Relaxed structures: GaAl3SbAs3

In GaAl3SbAs3, every Ga atom was replaced by B or In. Each began in the structure of GaAl3SbAs3, and the atoms and the lattice relaxed within its symmetry.

GaAl3SbAs3 (P3m1), relaxed in HISS+SOC:
{"group": "P3m1", "cell": {"a": 4.071, "c": 13.445}, "sites": [["Al", "1b", "1/3", "2/3", 0.4883], ["Al", "1c", "2/3", "1/3", 0.2465], ["Al", "1c", "2/3", "1/3", 0.7629], ["As", "1b", "1/3", "2/3", 0.188], ["As", "1c", "2/3", "1/3", 0.4298], ["As", "1c", "2/3", "1/3", 0.9458], ["Ga", "1b", "1/3", "2/3", 0.0052], ["Sb", "1b", "1/3", "2/3", 0.6855]]}

BAl3SbAs3 (P3m1), relaxed in HSE06:
{"group": "P3m1", "cell": {"a": 3.933, "c": 13.204}, "sites": [["Al", "1b", "1/3", "2/3", 0.4877], ["Al", "1c", "2/3", "1/3", 0.2362], ["Al", "1c", "2/3", "1/3", 0.7751], ["As", "1b", "1/3", "2/3", 0.1698], ["As", "1c", "2/3", "1/3", 0.4222], ["As", "1c", "2/3", "1/3", 0.9621], ["B", "1b", "1/3", "2/3", 0.0111], ["Sb", "1b", "1/3", "2/3", 0.6877]]}

BAl3SbAs3 (P3m1), relaxed in HISS+SOC:
{"group": "P3m1", "cell": {"a": 3.917, "c": 13.152}, "sites": [["Al", "1b", "1/3", "2/3", 0.4877], ["Al", "1c", "2/3", "1/3", 0.2362], ["Al", "1c", "2/3", "1/3", 0.775], ["As", "1b", "1/3", "2/3", 0.1698], ["As", "1c", "2/3", "1/3", 0.4222], ["As", "1c", "2/3", "1/3", 0.962], ["B", "1b", "1/3", "2/3", 0.0112], ["Sb", "1b", "1/3", "2/3", 0.6878]]}

InAl3SbAs3 (P3m1), relaxed in HISS+SOC:
{"group": "P3m1", "cell": {"a": 4.147, "c": 13.673}, "sites": [["Al", "1b", "1/3", "2/3", 0.4887], ["Al", "1c", "2/3", "1/3", 0.2529], ["Al", "1c", "2/3", "1/3", 0.7559], ["As", "1b", "1/3", "2/3", 0.1977], ["As", "1c", "2/3", "1/3", 0.4333], ["As", "1c", "2/3", "1/3", 0.9349], ["In", "1b", "1/3", "2/3", 0.0054], ["Sb", "1b", "1/3", "2/3", 0.683]]}

InAl3SbAs3 (P3m1), held on the lattice of GaAl3SbAs3, relaxed in HSE06:
{"group": "P3m1", "cell": {"a": 4.093, "c": 13.498}, "sites": [["Al", "1b", "1/3", "2/3", 0.4881], ["Al", "1c", "2/3", "1/3", 0.2531], ["Al", "1c", "2/3", "1/3", 0.7556], ["As", "1b", "1/3", "2/3", 0.1989], ["As", "1c", "2/3", "1/3", 0.4337], ["As", "1c", "2/3", "1/3", 0.9344], ["In", "1b", "1/3", "2/3", 0.0063], ["Sb", "1b", "1/3", "2/3", 0.6819]]}

InAl3SbAs3 (P3m1), held on the lattice of GaAl3SbAs3, relaxed in HISS+SOC:
{"group": "P3m1", "cell": {"a": 4.071, "c": 13.443}, "sites": [["Al", "1b", "1/3", "2/3", 0.4882], ["Al", "1c", "2/3", "1/3", 0.2529], ["Al", "1c", "2/3", "1/3", 0.756], ["As", "1b", "1/3", "2/3", 0.1983], ["As", "1c", "2/3", "1/3", 0.4334], ["As", "1c", "2/3", "1/3", 0.9348], ["In", "1b", "1/3", "2/3", 0.0063], ["Sb", "1b", "1/3", "2/3", 0.6821]]}
